Triclinic MoPt2Se4STe from first principles

MoPt2Se4STe was built from ZrPt2Se5Te (Cm; itself made from PtSe2 by substitution) by replacing Zr by Mo, then replacing 20% of the Se by S in an ordered pattern.

How was it computed?
Structure relaxed by r2SCAN+rVV10 in the program VASP. Also run on that structure: the hybrid HSE06 (VASP). Relaxed separately: rev-vdW-DF2 (VASP).

Computing times, on virtual CPUs of a shared Intel Xeon server
Method | k-points | One run
r2SCAN+rVV10 (VASP) | 5×5×4 | 5.2 min on 2 CPUs
rev-vdW-DF2 (VASP) | 5×5×4 | 3.2 min on 2 CPUs
r2SCAN (VASP) | 5×5×4 | 5.1 min on 2 CPUs
MS-B86bl (VASP) | 5×5×4 | 8.1 min on 1 CPU
CAM-B3LYP (VASP) | 3×3×2 | 6.3 min on 6 CPUs
HSE06 (VASP) | 3×3×2 | 5.4 min on 6 CPUs
One run is the wall time to compute the 9-atom cell from scratch, at fixed geometry with those k-points, plus any analysis of its bands, orbitals and charges, which differs between methods.

Spin-orbit coupling is left out of the properties listed below, though the crystal holds Pt and Te. The formation energy's elemental references include the S8 molecule.

Where are the atoms?
The crystal is triclinic (P1). Its primitive cell in extended XYZ format, in Å:
9
Lattice="-5.5108 -0.9625 2.9139 5.5125 -1.0336 2.8895 -0.0452 6.395 0.0507" pbc="T T T"
S -3.68 3.801 3.612
Se -1.754 0.248 3.368
Se 1.782 0.204 3.383
Se 3.563 3.614 3.561
Se 0.001 1.653 0.468
Mo -0.006 5.887 1.524
Te -0.055 3.637 3.39
Pt -3.77 5.693 2.132
Pt 3.655 5.649 2.079

What does the calculation predict?
Property | r2SCAN+rVV10 | HSE06 | rev-vdW-DF2
Band gap (eV) | 0.17 | 0.48 | 0.00
Formation energy (eV/atom) | −0.369 | n/a | −0.310
Volume per atom (Å³) | 22.79 | n/a | 22.53

The r2SCAN+rVV10 gap is so narrow that the bands may be crossed or inverted. The tight-binding model GFN1-xTB has no result, as it relaxes the crystal to another structure.